Relaxed structures: Sc2Ge2O7

In Sc2Ge2O7, one Ge atom in 8 was replaced by As or Se. All runs used one cell of 44 atoms, in which the atoms and the lattice relaxed.

As substituting for Ge in Sc2Ge2O7 (C2/m), 1 in 8, spin-polarized, relaxed in HSE06:
44
Lattice="-4.3033 4.3598 4.8577 -4.3033 -4.3598 4.8577 4.4152 0 9.7045" pbc="T T T"
O -0.543 0 2.105
Ge -2.142 0 2.849
O -2.291 -1.435 3.832
O 1.69 0 3.766
O -2.291 1.435 3.832
O -2.987 -2.906 5.739
O -2.987 2.906 5.739
O 0.282 -1.465 5.911
O 0.282 1.465 5.911
O -4.086 0 6.171
O 2.554 0 6.223
Ge 0.013 0 6.84
O -1.673 0 7.154
Ge -3.294 0 7.764
Ge 3.339 0 7.781
O -5.524 0 8.363
O 0.787 0 8.415
O -3.41 -1.464 8.732
O -3.41 1.464 8.732
Sc -5.318 -1.67 9.714
Sc 1.131 -1.663 9.686
Sc -5.318 1.67 9.714
Sc 1.131 1.663 9.686
Sc -2.117 -2.724 9.768
Sc -2.117 2.724 9.768
O -0.762 -1.46 10.714
O -0.762 1.46 10.714
O -4.983 0 11.025
O 1.397 0 11.02
As -7.441 0 11.652
Ge -0.914 0 11.661
O -2.531 0 12.288
Ge -4.213 0 12.609
O -0.093 0 13.227
O -1.247 -2.906 13.575
O -4.521 -1.434 13.568
O -4.521 1.434 13.568
O -1.247 2.906 13.575
Sc 0.093 -1.646 14.53
Sc 0.093 1.646 14.53
O -1.845 -1.443 15.531
O -1.845 1.443 15.531
Ge -1.98 0 16.519
O -3.574 0 17.194

As substituting for Ge in Sc2Ge2O7 (C2/m), 1 in 8, spin-polarized, relaxed in PBEsol:
44
Lattice="-4.2372 4.3697 4.8513 -4.2372 -4.3697 4.8513 4.4178 0 9.7545" pbc="T T T"
O -0.605 0 2.047
Ge -2.194 0 2.867
O -2.25 -1.465 3.846
O 1.703 0 3.765
O -2.25 1.465 3.846
O -2.915 -2.873 5.783
O -2.915 2.873 5.783
O 0.322 -1.477 5.942
O 0.322 1.477 5.942
O -4.131 0 6.177
O 2.611 0 6.227
Ge 0.005 0 6.864
O -1.718 0 6.989
Ge -3.287 0 7.789
Ge 3.389 0 7.798
O -5.351 0 8.383
O 0.766 0 8.452
O -3.306 -1.487 8.755
O -3.306 1.487 8.755
Sc -5.213 -1.688 9.746
Sc 1.159 -1.676 9.692
Sc -5.213 1.688 9.746
Sc 1.159 1.676 9.692
Sc -2.041 -2.736 9.786
Sc -2.041 2.736 9.786
O -0.712 -1.492 10.739
O -0.712 1.492 10.739
O -4.89 0 11.039
O 1.36 0 11.046
As -7.345 0 11.671
Ge -0.784 0 11.671
O -2.381 0 12.406
Ge -4.091 0 12.62
O 0.056 0 13.261
O -1.171 -2.909 13.593
O -4.415 -1.452 13.569
O -4.415 1.452 13.569
O -1.171 2.909 13.593
Sc 0.163 -1.677 14.567
Sc 0.163 1.677 14.567
O -1.775 -1.472 15.553
O -1.775 1.472 15.553
Ge -1.798 0 16.54
O -3.361 0 17.356

As substituting for Ge in Sc2Ge2O7 (C2/m), 1 in 8, spin-polarized, relaxed in r2SCAN:
44
Lattice="-4.3044 4.3502 4.8508 -4.3044 -4.3502 4.8508 4.4394 0 9.7112" pbc="T T T"
O -0.549 0 2.064
Ge -2.143 0 2.832
O -2.282 -1.438 3.816
O 1.669 0 3.775
O -2.282 1.438 3.816
O -2.969 -2.884 5.748
O -2.969 2.884 5.748
O 0.306 -1.471 5.925
O 0.306 1.471 5.925
O -4.107 0 6.158
O 2.598 0 6.216
Ge 0.012 0 6.843
O -1.689 0 7.073
Ge -3.293 0 7.744
Ge 3.368 0 7.78
O -5.507 0 8.361
O 0.772 0 8.423
O -3.392 -1.466 8.714
O -3.392 1.466 8.714
Sc -5.307 -1.674 9.708
Sc 1.143 -1.666 9.684
Sc -5.307 1.674 9.708
Sc 1.143 1.666 9.684
Sc -2.105 -2.713 9.765
Sc -2.105 2.713 9.765
O -0.752 -1.462 10.727
O -0.752 1.462 10.727
O -4.954 0 11.007
O 1.416 0 11.01
As -7.441 0 11.649
Ge -0.901 0 11.674
O -2.503 0 12.347
Ge -4.2 0 12.597
O -0.056 0 13.228
O -1.24 -2.894 13.564
O -4.526 -1.437 13.55
O -4.526 1.437 13.55
O -1.24 2.894 13.564
Sc 0.116 -1.651 14.528
Sc 0.116 1.651 14.528
O -1.834 -1.446 15.537
O -1.834 1.446 15.537
Ge -1.953 0 16.528
O -3.534 0 17.25

As substituting for Ge in Sc2Ge2O7 (C2/m), 1 in 8, spin-polarized, relaxed in r2SCAN+D3(BJ)-ATM:
44
Lattice="-4.2875 4.3371 4.8394 -4.2875 -4.3371 4.8394 4.442 0 9.706" pbc="T T T"
O -0.551 0 2.045
Ge -2.14 0 2.822
O -2.271 -1.438 3.806
O 1.661 0 3.781
O -2.271 1.438 3.806
O -2.951 -2.874 5.742
O -2.951 2.874 5.742
O 0.317 -1.472 5.928
O 0.317 1.472 5.928
O -4.103 0 6.145
O 2.611 0 6.209
Ge 0.015 0 6.839
O -1.688 0 7.033
Ge -3.283 0 7.728
Ge 3.377 0 7.772
O -5.47 0 8.346
O 0.77 0 8.418
O -3.368 -1.467 8.695
O -3.368 1.467 8.695
Sc -5.279 -1.673 9.693
Sc 1.151 -1.664 9.672
Sc -5.279 1.673 9.693
Sc 1.151 1.664 9.672
Sc -2.086 -2.703 9.753
Sc -2.086 2.703 9.753
O -0.735 -1.464 10.719
O -0.735 1.464 10.719
O -4.924 0 10.985
O 1.42 0 10.997
As -7.41 0 11.629
Ge -0.875 0 11.662
O -2.475 0 12.34
Ge -4.173 0 12.573
O -0.031 0 13.214
O -1.222 -2.882 13.541
O -4.501 -1.436 13.523
O -4.501 1.436 13.523
O -1.222 2.882 13.541
Sc 0.136 -1.652 14.509
Sc 0.136 1.652 14.509
O -1.811 -1.447 15.519
O -1.811 1.447 15.519
Ge -1.914 0 16.508
O -3.488 0 17.249
